KLiMg2As2 (P4mm)

This crystal was built from KNaMg2As2 (P4mm) by replacing Na by Li.

VASP relaxed the cell in r2SCAN, with PBE PAW potentials (Li_sv, Mg, K_sv, As), a 520 eV cutoff, Gaussian smearing of 0.02 eV. That geometry also served for the hybrid HSE06 (VASP). A copy was also relaxed with PBEsol (VASP).

Computing times, on virtual CPUs of a shared AMD EPYC server
Method | k-points | One run
r2SCAN (VASP) | 6×6×3 | not given
PBEsol (VASP) | 6×6×3 | not given
r2SCAN+D3(BJ) (GPAW) | 6×6×3 | 2.3 min on 2 CPUs
rMGGAC (VASP) | 6×6×3 | not given
HSE06 (VASP) | 3×3×2 | not given
M06-HF (VASP) | 3×3×2 | not given
One run is the wall time to compute the 6-atom cell from scratch, at fixed geometry with those k-points, plus any analysis of its bands, orbitals and charges, which differs between methods.

A machine-learned potential finds that this structure, once disturbed, distorts and gains at least 6 meV per atom.

The crystal is tetragonal (P4mm). Its primitive cell in JSON:
{"lattice_angstrom": [[4.3677, 0.0, 0.0], [0.0, 4.3677, 0.0], [0.0, 0.0, 7.8966]], "species": ["Li", "Mg", "Mg", "K", "As", "As"], "fractional": [[0.5, 0.5, 0.3468], [0.5, 0.0, 0.622], [0.0, 0.5, 0.622], [0.0, 0.0, 0.0001], [0.0, 0.0, 0.4171], [0.5, 0.5, 0.8089]]}

Property | r2SCAN | HSE06 | PBEsol
Band gap (eV) | 1.66 | 1.83 | 1.09
Formation energy (eV/atom) | −0.767 | n/a | −0.609
Volume per atom (Å³) | 25.11 | n/a | 24.65
Harmonic-mean electron mass (m_e) | 0.225 | n/a | 0.168
Harmonic-mean hole mass (m_e) | 0.70 | n/a | n/a
Highest TO phonon at Γ (cm⁻¹) | n/a | n/a | 317

In r2SCAN the gap is nearly direct; the valence edge is mainly As p; the conduction edge is mainly As s. M06-HF typically makes a semiconductor's gap 4.5 eV too wide. The hybrid M06-HF in the program VASP disagrees on the band gap, giving 5.68 eV. rMGGAC in the program VASP disagrees on the harmonic-mean electron mass, giving 0.406 m_e.

At 0 K, PBEsol finds it unstable against strain.